Relaxed structures: W3Mo2Si10

Films of W3Mo2Si10 were cut with (001) or (100) faces. Each has the bulk's composition, and bare surfaces. Indices refer to the conventional cell of the ordered crystal (C2/m). On the tetragonal axes of the simpler crystal in which Mo and W aren't told apart, (001) is of the type {101} and (100) is of the type {104}. The in-plane lattice was held at the bulk's, and all atoms relaxed.

The (001) surface of W3Mo2Si10 (C2/m), 14.8 Å film, relaxed in PBEsol (GPAW):
15
Lattice="4.5213 0.0002 0 -1.1343 2.9948 0 0 0 26.8369" pbc="T T F"
Si 1.235 2.18 6.631
Mo 3.452 1.307 7.566
Si 1.152 0.436 8.437
Si 2.286 2.578 9.429
W 0.026 1.722 10.475
Si 2.282 0.864 11.431
Si 0.027 0.01 12.425
W 1.147 2.147 13.418
Si 3.403 1.289 14.412
Si 1.147 0.434 15.406
W 2.269 2.571 16.362
Si 0.009 1.716 17.408
Si 2.278 0.863 18.4
Mo 3.364 2.986 19.271
Si 1.06 2.114 20.206

The (100) surface of W3Mo2Si10 (C2/m), 8.3 Å film, relaxed in PBEsol (GPAW):
30
Lattice="3.2024 0 0 0 15.0086 0 0 0 21.0495" pbc="T T F"
Si 0 13.529 6.577
W 1.601 11.603 6.921
Si 0 9.62 7.084
Si 1.601 7.48 7.293
Mo 0 5.496 7.698
Si 1.601 3.534 7.873
Si 0 1.404 8.076
W 1.601 14.319 8.444
Si 0 12.261 8.778
Si 1.601 10.216 9.027
Mo 0 8.201 9.253
Si 1.601 6.144 9.538
Si 0 4.121 9.803
W 1.601 2.052 10.034
Si 0 0.003 10.344
Si 1.601 12.982 10.706
W 0 10.934 11.015
Si 1.601 8.864 11.246
Si 0 6.841 11.512
Mo 1.601 4.784 11.797
Si 0 2.769 12.022
Si 1.601 0.724 12.271
W 0 13.675 12.605
Si 1.601 11.581 12.973
Si 0 9.451 13.176
Mo 1.601 7.489 13.351
Si 0 5.505 13.756
Si 1.601 3.365 13.965
W 0 1.382 14.129
Si 1.601 14.465 14.473
